Hexagonal Nb4Al3 from first principles

The starting structure is a calculated one from the Alexandria database (agm002133928).

How was it computed?
r2SCAN: meta-GGA DFT (our DFT code), gave the structure
HSE06: hybrid DFT (our DFT code), relaxed for itself

Computing times, on virtual CPUs of a shared AMD EPYC server
Method | k-points | One run
r2SCAN (our DFT code) | 8×8×7 | 24 s on 1 CPU
r2SCAN+SOC (our DFT code) | 8×8×7 | 32 s on 1 CPU
TM (VASP) | 8×8×7 | not given
HSEsol (our DFT code) | 7×7×6 | 24 s on 4 CPUs
HSE06 (our DFT code) | 7×7×6 | 26 s on 4 CPUs
PBEsol+DMFT (w2dynamics) | 10×10×10 | not given
One run is the wall time to compute the 7-atom cell from scratch, at fixed geometry with those k-points, plus any analysis of its bands, orbitals and charges, which differs between methods. DMFT's k-points and times are for primitive cells, which can have fewer atoms, and one run covers its bands and all the iterations of its loop.

The resistivity is only the part that phonons cause in a perfect, ordered crystal, by the Boltzmann equation with harmonic phonons and no thermal expansion. In tests, half of 74 compounds measured 1.1 to 2 times r2SCAN's value, or 1.2 to 2.1 times PBEsol's, in part from their defects. A quarter measured more, carbides often several times as much, and a few about a third less than was computed. With a mean free path under about 3 nm a real metal's resistivity begins to saturate. That is left out, and may be why PBEsol puts titanium's and vanadium's about 25% high. Vanadium's is 60% high in r2SCAN, which makes its coupling too strong. The mean over directions is the inverse of the mean conductivity, and is near a polycrystal's value. HSE06 tends to make a metal's bands too wide and its moments too large, so a GGA is often nearer to measurement.

Where are the atoms?
{"space_group": "P6/mmm (No. 191)", "abc_angstrom": [5.181, 5.181, 5.047], "angles": [90, 90, 120], "sites": [["Al", "3g", 0, 0.5, 0.5], ["Nb", "2c", 0.3333, 0.6667, 0], ["Nb", "2e", 0, 0, 0.2362]]}

What is known of its stability?
At 0 K, r2SCAN finds no imaginary vibration in a supercell of 56 atoms.

What does the calculation predict?
Property | Method and value
Formation energy (eV/atom) | r2SCAN gives −0.341, HSE06 gives −0.352
Volume per atom (Å³) | r2SCAN gives 16.76, HSE06 gives 16.56
Resistivity from phonons at 300 K (mean over directions), in μΩ cm | r2SCAN gives 49.9

It has no band gap in r2SCAN, and the states at the Fermi level are mainly Nb d. It has none in HSEsol or HSE06 either. Dynamical mean-field theory (PBEsol+DMFT in w2dynamics; U = 3 eV and J = 0.48 eV on Nb d) describes the paramagnet at 600 K. Such results depend on U and J. The paramagnet is a Fermi liquid. It has a mass enhancement of 1.1 and no large unscreened d moment.